Relaxed structures: SnGe10Si

Shear strain was applied to SnGe10Si between [001] and [010]. The strain is the decrease of the right angle between them, in hundredths of a radian. Indices refer to the conventional cell of the ordered crystal (Pm). Only the atoms relaxed in the strained cells.

SnGe10Si (Pm), +0.75% shear strain between [001] and [010], relaxed in r2SCAN (VASP):
12
Lattice="-0.0029 0 -7.0178 0.0152 4.0496 0 9.9253 0.0372 -0.0003" pbc="T T T"
Ge 2.507 0.014 -7.012
Ge 0.039 4.049 -7.016
Ge 3.388 2.039 -5.938
Si 5.787 2.048 -5.869
Ge 9.013 0.035 -4.709
Ge 6.558 4.073 -4.725
Sn 2.477 2.033 -3.515
Ge 9.785 2.059 -3.517
Ge 5.851 0.024 -2.317
Ge 3.419 4.057 -2.243
Ge 6.653 2.049 -1.12
Ge 9.109 2.061 -1.146

SnGe10Si (Pm), +0.75% shear strain between [001] and [010], relaxed in LDA (GPAW):
12
Lattice="-0.0035 0 -6.9613 0.0151 4.0182 0 9.8373 0.0369 0.0005" pbc="T T T"
Ge 2.479 0.012 -6.955
Ge 0.035 4.016 -6.959
Ge 3.353 2.021 -5.887
Si 5.738 2.032 -5.819
Ge 8.937 0.033 -4.67
Ge 6.502 4.041 -4.684
Sn 2.452 2.021 -3.487
Ge 9.701 2.042 -3.487
Ge 5.801 0.024 -2.3
Ge 3.385 4.029 -2.229
Ge 6.594 2.032 -1.113
Ge 9.031 2.044 -1.136

SnGe10Si (Pm), +1.5% shear strain between [001] and [010], relaxed in r2SCAN (VASP):
12
Lattice="-0.0029 0 -7.0178 0.0304 4.0496 0 9.9253 0.0744 -0.0003" pbc="T T T"
Ge 2.507 0.024 -7.009
Ge 3.394 2.049 -5.935
Si 5.795 2.07 -5.868
Ge 9.013 0.067 -4.713
Ge 6.574 4.096 -4.724
Sn 2.484 2.051 -3.511
Ge 9.793 2.092 -3.521
Ge 5.851 0.046 -2.317
Ge 3.434 4.074 -2.24
Ge 9.117 2.095 -1.15
Ge 6.661 2.071 -1.119
Ge 0.056 4.046 -0.002

SnGe10Si (Pm), +1.5% shear strain between [001] and [010], relaxed in LDA (GPAW):
12
Lattice="-0.0035 0 -6.9613 0.0301 4.0182 0 9.8373 0.0738 0.0005" pbc="T T T"
Ge 2.479 0.025 -6.955
Ge 0.05 4.014 -6.959
Ge 3.36 2.033 -5.887
Si 5.746 2.055 -5.819
Ge 8.937 0.067 -4.67
Ge 6.518 4.064 -4.684
Sn 2.46 2.034 -3.487
Ge 9.709 2.075 -3.487
Ge 5.801 0.047 -2.3
Ge 3.4 4.04 -2.229
Ge 6.601 2.056 -1.113
Ge 9.038 2.079 -1.136

SnGe10Si (Pm), +2.25% shear strain between [001] and [010], relaxed in r2SCAN (VASP):
12
Lattice="-0.0029 0 -7.0178 0.0456 4.0496 0 9.9253 0.1115 -0.0003" pbc="T T T"
Ge 2.507 0.035 -7.013
Ge 0.069 4.044 -7.016
Ge 3.403 2.06 -5.938
Si 5.802 2.094 -5.869
Ge 6.589 4.12 -4.725
Ge 9.059 4.149 -4.709
Sn 2.492 2.065 -3.515
Ge 9.8 2.124 -3.516
Ge 5.851 0.069 -2.318
Ge 3.449 4.087 -2.243
Ge 6.668 2.095 -1.12
Ge 9.124 2.13 -1.146

SnGe10Si (Pm), +2.25% shear strain between [001] and [010], relaxed in LDA (GPAW):
12
Lattice="-0.0035 0 -6.9613 0.0452 4.0182 0 9.8373 0.1107 0.0005" pbc="T T T"
Ge 2.479 0.035 -6.955
Ge 0.066 4.012 -6.959
Ge 3.368 2.043 -5.887
Si 5.753 2.078 -5.819
Ge 6.533 4.087 -4.684
Ge 8.982 4.117 -4.67
Sn 2.467 2.05 -3.487
Ge 9.716 2.107 -3.487
Ge 5.801 0.071 -2.3
Ge 3.416 4.055 -2.229
Ge 6.609 2.079 -1.113
Ge 9.046 2.113 -1.135
